Monoclinic AgAu3Sb4Te4 from first principles

This crystal was derived from AgSbTe (C2/m) by replacing 75% of the Ag by Au in an ordered pattern.

The geometry is from PBEsol (420 eV cutoff) under symmetry constraints. Values from the hybrid HSE06 and the machine-learned potential PET-OMat-S follow a separate relaxation.

Computing times, on virtual CPUs of a shared AMD EPYC server
Method | k-points | One run
PBEsol | 6×4×6 | 2.4 min on 1 CPU
r2SCAN | 6×4×6 | 71 s on 2 CPUs
HSE06 | 6×4×6 | 99 s on 12 CPUs
PET-OMat-S | n/a | under 1 s on 1 CPU
One run is the wall time to compute the 12-atom cell from scratch, at fixed geometry with those k-points, plus any analysis of its bands, orbitals and charges, which differs between methods.

PBEsol: This metal's shear constants change too much with the k-mesh or smearing to give. HSE06 tends to make a metal's bands too wide and its moments too large, so a GGA is often nearer to measurement. The density of states is a broadened average over interpolated bands, and can be 20% or more from the value at the Fermi level itself.

The crystal is monoclinic (Cm). Its primitive cell in POSCAR format:
AgAu3Sb4Te4
1.0
0 4.3125 0
-7.4732 0 -0.0388
-3.7462 -2.1563 9.7035
Au Ag Sb Te
3 1 4 4
Direct
0.035 0.7828 0.0701
0.5349 0.2856 0.0698
0.4654 0.7136 0.9308
0.9667 0.2141 0.9335
0.291 0.5318 0.5819
0.7908 0.0381 0.5817
0.2095 0.9648 0.419
0.7083 0.4665 0.4166
0.3996 0.1448 0.7993
0.8997 0.6466 0.7994
0.1004 0.3519 0.2008
0.5985 0.8595 0.1971

Property | Method and value
Formation energy (eV/atom) | PBEsol gives −0.011, HSE06 gives −0.039, PET-OMat-S gives −0.044
Volume per atom (Å³) | PBEsol gives 26.11, HSE06 gives 28.65, PET-OMat-S gives 28.96
Bulk modulus (GPa) | PBEsol gives 44, PET-OMat-S gives 24
Density of states within 0.4 eV of E_F (states/eV per atom) | PBEsol gives 0.36, HSE06 gives 0.18

It has no band gap in PBEsol, and the states at the Fermi level are mainly Te p and Sb p. It has none in HSE06 either.

At 0 K, PBEsol finds no imaginary vibration at the zone centre. Its PBEsol energy of mixing from AgSbTe and AuSbTe in the C2/m structure is +5 meV/atom.